Computed properties of La4Rh4AgAu (C2/m)

La4Rh4AgAu was derived from La2Rh2Au (Cmmm) by replacing 50% of the Au by Ag in an ordered pattern.

We optimised the atoms and lattice with plane-wave PBEsol in our DFT code, keeping the symmetry. For comparison we relaxed it with the hybrid HSE06 (our DFT code) and the machine-learned potential PET-OMat-S.

Computing times, on virtual CPUs of a shared Intel Xeon server
Method | k-points | One run
PBEsol (our DFT code) | 6×6×4 | 3.2 min on 1 CPU
r2SCAN (our DFT code) | 6×6×4 | 2.1 min on 2 CPUs
mBEEF (VASP) | 6×6×4 | not given
HISS (our DFT code) | 6×6×4 | 2.6 min on 8 CPUs
HSE06 (our DFT code) | 6×6×4 | 2.4 min on 8 CPUs
PET-OMat-S | n/a | under 1 s on 1 CPU
One run is the wall time to compute the 10-atom cell from scratch, at fixed geometry with those k-points, plus any analysis of its bands, orbitals and charges, which differs between methods.

HSE06 tends to make a metal's bands too wide and its moments too large, so a GGA is often nearer to measurement. The density of states is a broadened average over interpolated bands, and can be 20% or more from the value at the Fermi level itself.

The crystal is monoclinic (C2/m). Its primitive cell in JSON:
{"lattice_angstrom": [[3.9679, 0.0075, 3.8525], [-3.9679, -0.0075, 3.8525], [1.9699, -7.3718, 0.0]], "species": ["Rh", "Rh", "Rh", "Rh", "La", "La", "La", "La", "Ag", "Au"], "fractional": [[0.4074, 0.0926, 0.368], [0.9082, 0.5918, 0.3673], [0.5926, 0.9074, 0.632], [0.0918, 0.4082, 0.6327], [0.0692, 0.9306, 0.7242], [0.5694, 0.4308, 0.7242], [0.4306, 0.5692, 0.2758], [0.9308, 0.0694, 0.2758], [0.5, 0.0, 0.0], [0.0, 0.5, 0.0]]}

At 0 K, PBEsol finds no imaginary vibration at the zone centre. Its PBEsol energy of mixing from La2Rh2Au and La2Rh2Ag in the Cmmm structure is +3 meV/atom.

Property | Method and value
Formation energy (eV/atom) | PBEsol gives −0.602, HSE06 gives −0.783, PET-OMat-S gives −0.662
Volume per atom (Å³) | PBEsol gives 22.55, HSE06 gives 23.48, PET-OMat-S gives 23.77
Bulk modulus (GPa) | PBEsol gives 80, PET-OMat-S gives 73
Density of states within 0.4 eV of E_F (states/eV per atom) | PBEsol gives 0.66, HSE06 gives 0.45

It has no band gap in PBEsol, and the states at the Fermi level are mainly La d and Rh d. It has none in HISS or HSE06 either.